Relaxed structures: TaMoS4

In TaMoS4, one S atom in 16 (next to 3 Ta) was replaced by As, Sb or Te. All runs used one cell of 24 atoms, in which the atoms and the lattice relaxed.

As substituting for S (next to 3 Ta) in TaMoS4 (P-6m2), 1 in 16, relaxed in rev-vdW-DF2 (Quantum ESPRESSO):
{"group": "P3m1", "cell": {"a": 6.478, "c": 12.374}, "sites": [["As", "1a", 0, 0, 0.1504], ["Mo", "1a", 0, 0, 0.5012], ["Mo", "3d", 0.5001, 0.0002, 0.5011], ["S", "1a", 0, 0, 0.8657], ["S", "1c", "2/3", "1/3", 0.376], ["S", "1c", "2/3", "1/3", 0.6258], ["S", "3d", 0.0005, 0.5002, 0.1258], ["S", "3d", 0.0023, 0.5012, 0.8689], ["S", "3d", 0.1666, 0.3332, 0.3763], ["S", "3d", 0.1667, 0.3334, 0.6259], ["Ta", "1c", "2/3", "1/3", 0.9988], ["Ta", "3d", 0.1633, 0.3265, 0.996]]}

Sb substituting for S (next to 3 Ta) in TaMoS4 (P-6m2), 1 in 16, relaxed in rev-vdW-DF2 (Quantum ESPRESSO):
{"group": "P3m1", "cell": {"a": 6.437, "c": 12.725}, "sites": [["Mo", "1a", 0, 0, 0.5064], ["Mo", "3d", 0.5003, 0.0007, 0.507], ["S", "1a", 0, 0, 0.8592], ["S", "1c", "2/3", "1/3", 0.3841], ["S", "1c", "2/3", "1/3", 0.629], ["S", "3d", 0.0035, 0.5017, 0.8641], ["S", "3d", 0.1664, 0.3329, 0.6288], ["S", "3d", 0.1675, 0.3349, 0.385], ["S", "3d", 0.501, 0.002, 0.1171], ["Sb", "1a", 0, 0, 0.1668], ["Ta", "1c", "2/3", "1/3", 0.991], ["Ta", "3d", 0.163, 0.326, 0.9858]]}

Te substituting for S (next to 3 Ta) in TaMoS4 (P-6m2), 1 in 16, relaxed in rev-vdW-DF2 (Quantum ESPRESSO):
{"group": "P3m1", "cell": {"a": 6.513, "c": 12.609}, "sites": [["Mo", "1a", 0, 0, 0.5054], ["Mo", "3d", 0.5002, 0.0005, 0.5062], ["S", "1a", 0, 0, 0.8646], ["S", "1c", "2/3", "1/3", 0.3832], ["S", "1c", "2/3", "1/3", 0.6283], ["S", "3d", 0.0003, 0.5001, 0.1157], ["S", "3d", 0.0026, 0.5013, 0.8661], ["S", "3d", 0.1663, 0.3327, 0.628], ["S", "3d", 0.1676, 0.3352, 0.384], ["Ta", "1c", "2/3", "1/3", 0.9916], ["Ta", "3d", 0.1638, 0.3275, 0.9902], ["Te", "1a", 0, 0, 0.1565]]}
